Crystal record: Rb3VO3F2 (Fmm2)

The starting structure is that of K3PO3F2 (Fmm2), with P replaced by V, and K replaced by Rb.

Method
VASP relaxed the atoms and the lattice in PBE+U, with PBE PAW potentials (O, F, V_pv, Rb_sv), a 520 eV cutoff, Gaussian smearing of 0.05 eV, U = 3.25 eV on V d and 4×4×4 k-points along the computed cell's own vectors. r2SCAN was run once at that geometry, with no U, from the same starting spins. The spins are collinear and spin–orbit coupling is left out, so no moment has an orbital part. An atom's moment is the part within a sphere round it, so the atoms' moments needn't add up to the cell's.

Computing times, on virtual CPUs of a shared server
Method | k-points | Work | Runs | Total CPU time
PBE+U (VASP) | 4×4×4 | 1 cell of 18 atoms, relaxed | 3 | 2.3 h
r2SCAN (VASP) | 4×4×4 | 1 cell of 18 atoms, fixed geometry | 1 | 2.3 h
A total includes any relaxation, mostly from another method's geometry, and further runs for band edges, spin states, other properties or references, whose cells and meshes can differ.

The PBE+U formation energy is against the pure elements, each relaxed by the same method but with no U on V. It includes the fitted corrections of Wang et al. (2021) that the Materials Project uses: −0.687 eV for each O, −0.462 eV for each F and −1.700 eV for each V. In a test on known compounds, such values lay typically 0.05 eV per atom from measured enthalpies, and over 0.18 in one case of ten. It doesn't show whether the crystal is stable against other compounds.

Structure
The crystal is orthorhombic, Fmm2 (No. 42), with a = 11.120 Å, b = 12.223 Å, c = 10.961 Å. These and the sites are of the conventional cell, and the computed one has 18 atoms.

Element | Site | Position | Spin moment in PBE+U (μB) | Spin moment in r2SCAN (μB)
O | 8c | 0, 0.3286, 0.1319 | 0.00 | 0.00
O | 16e | 0.1245, 0.1671, 0.0012 | 0.00 | 0.00
F | 8d | 0.2454, 0, 0.2510 | 0.00 | 0.00
F | 8c | 0, 0.1559, 0.3718 | 0.00 | 0.00
V | 8c | 0, 0.2480, 0.0050 | 0.00 | 0.00
Rb | 4a | 0, 0, 0.8129 | 0.00 | 0.00
Rb | 4a | 0, 0, 0.1798 | 0.00 | 0.00
Rb | 8d | 0.3065, 0, 0.0019 | 0.00 | 0.00
Rb | 8b | 1/4, 1/4, 0.2397 | 0.00 | 0.00

Results
Property | Method and value
Net spin moment of the 18-atom cell | PBE+U gives 0.00 μB, r2SCAN gives 0.00 μB
Formation energy | PBE+U gives −2.616 eV/atom
Volume | PBE+U gives 20.69 Å³ per atom

In PBE+U the state given has no atom with a moment of 0.1 μB or more, and a gap at the computed k-points. Its spins started with sizes of 3 μB on V. The crystal was first relaxed from a start with parallel spins, and one other pattern of signs was then tried at that geometry. That ended with much the same moments as the first. An order that wasn't tried may lie lower. The relaxation kept the symmetry of the atoms and their starting spins. Any distortions of under 0.02 Å were then averaged out.